Monoclinic Cd2SrWO6 from first principles

Cd2SrWO6 was built from Ba2SrWO6 (C2/m) by replacing Ba by Cd.

Method
r2SCAN: meta-GGA DFT (our DFT code), gave the structure
HSE06: hybrid DFT (our DFT code), relaxed for itself
PBEsol: plane-wave DFT (our DFT code), relaxed for itself

Computing times, on virtual CPUs of a shared AMD EPYC server
Method | k-points | One run
r2SCAN (our DFT code) | 5×5×5 | 49 s on 1 CPU
PBEsol (our DFT code) | 5×5×5 | 27 s on 1 CPU
SCAN+rVV10 (VASP) | 5×5×5 | not given
r2SCAN+D3(BJ) (our DFT code) | 5×5×5 | 24 s on 1 CPU
HSE06 (our DFT code) | 3×3×3 | 41 s on 1 CPU
Hartree-Fock (our DFT code) | 3×3×3 | 76 s on 1 CPU
One run is the wall time to compute the 10-atom cell from scratch, at fixed geometry with those k-points, plus any analysis of its bands, orbitals and charges, which differs between methods. Semilocal runs correct the energies, forces and stresses of HSE06 (our DFT code) and Hartree-Fock (our DFT code) for a coarse k-mesh, and a single run's time leaves them out.

Spin-orbit coupling is left out of the properties listed below, though the crystal holds W. The HSE06 k-mesh is coarse, which can put its gap about 0.05 eV off.

Structure
The crystal is monoclinic, C2/m (No. 12), with a = 9.961 Å, b = 5.908 Å, c = 5.640 Å, β = 123.6°. Its sites are O 4i (0.299, 0, 0.130), 8j (0.086, 0.271, 0.378); Sr 2a (0, 0, 0); Cd 4i (0.248, 0, 0.707); W 2d (0, 1/2, 1/2).

Properties
Band gap (eV): r2SCAN gives 2.37, HSE06 gives 3.42, PBEsol gives 1.90
Formation energy (eV/atom): r2SCAN gives −2.082, HSE06 gives −1.887, PBEsol gives −1.917
Volume per atom (Å³): r2SCAN gives 13.83, HSE06 gives 13.85, PBEsol gives 13.69
Mean static permittivity: r2SCAN gives 49.3, PBEsol gives 63.2
Bulk modulus (GPa): HSE06 gives 117, PBEsol gives 119

In r2SCAN the gap is indirect; the valence edge is mainly O p. In VASP, PBEsol gives a mean static permittivity of 47.6 (while in our DFT code it gives 63.2). Hartree-Fock typically makes a semiconductor's gap 5.9 eV too wide. Hartree-Fock in our DFT code disagrees on the band gap, giving 11.80 eV.

Stability
At 0 K, r2SCAN finds no imaginary vibration at the zone centre, though the machine-learned potential PET-OMAD-S+D3(BJ) finds it unstable, with imaginary vibration in a supercell of 80 atoms (down to 32i cm⁻¹).